Zr3CuN (Cmcm)

The starting structure is a calculated one from the Alexandria database (agm002223992).

How was it computed?
We optimised the atoms and lattice with plane-wave PBEsol, keeping the symmetry. For comparison we relaxed it with the hybrid HSE06 and the machine-learned potential PET-MAD-S 1.6.

Computing times, on virtual CPUs of a shared AMD EPYC server
Method | k-points | One run
PBEsol | 11×11×4 | 70 s on 1 CPU
r2SCAN | 11×11×4 | 73 s on 1 CPU
HSE06 | 10×10×4 | 44 s on 12 CPUs
HSEsol | 10×10×4 | 41 s on 12 CPUs
PET-MAD-S 1.6 | n/a | under 1 s on 1 CPU
One run is the wall time to compute the 10-atom cell from scratch, at fixed geometry with those k-points, plus any analysis of its bands, orbitals and charges, which differs between methods.

HSE06 tends to make a metal's bands too wide and its moments too large, so a GGA is often nearer to measurement. The density of states is a broadened average over interpolated bands, and can be 20% or more from the value at the Fermi level itself.

Where are the atoms?
The crystal is orthorhombic (Cmcm). Its primitive cell in JSON:
{"lattice_angstrom": [[1.6504, -5.5527, 0.0], [1.6504, 5.5527, 0.0], [0.0, 0.0, 8.7904]], "species": ["N", "N", "Cu", "Cu", "Zr", "Zr", "Zr", "Zr", "Zr", "Zr"], "fractional": [[0.0, 0.0, 0.0], [0.0, 0.0, 0.5], [0.2495, 0.7505, 0.25], [0.7505, 0.2495, 0.75], [0.9431, 0.0569, 0.25], [0.0569, 0.9431, 0.75], [0.6288, 0.3712, 0.0544], [0.3712, 0.6288, 0.9456], [0.3712, 0.6288, 0.5544], [0.6288, 0.3712, 0.4456]]}

What does the calculation predict?
Formation energy (eV/atom): PBEsol gives −0.945, HSE06 gives −0.913, PET-MAD-S 1.6 gives −0.958
Volume per atom (Å³): PBEsol gives 16.11, HSE06 gives 16.53, PET-MAD-S 1.6 gives 16.67
Bulk modulus (GPa): PBEsol gives 155, PET-MAD-S 1.6 gives 125
Density of states at E_F (states/eV per atom): PBEsol gives 0.69, HSE06 gives 0.51

It has no band gap in PBEsol, and the states at the Fermi level are mainly Zr d. It has none in HSE06 or HSEsol either.

What is known of its stability?
At 0 K, PBEsol finds no imaginary vibration at the zone centre.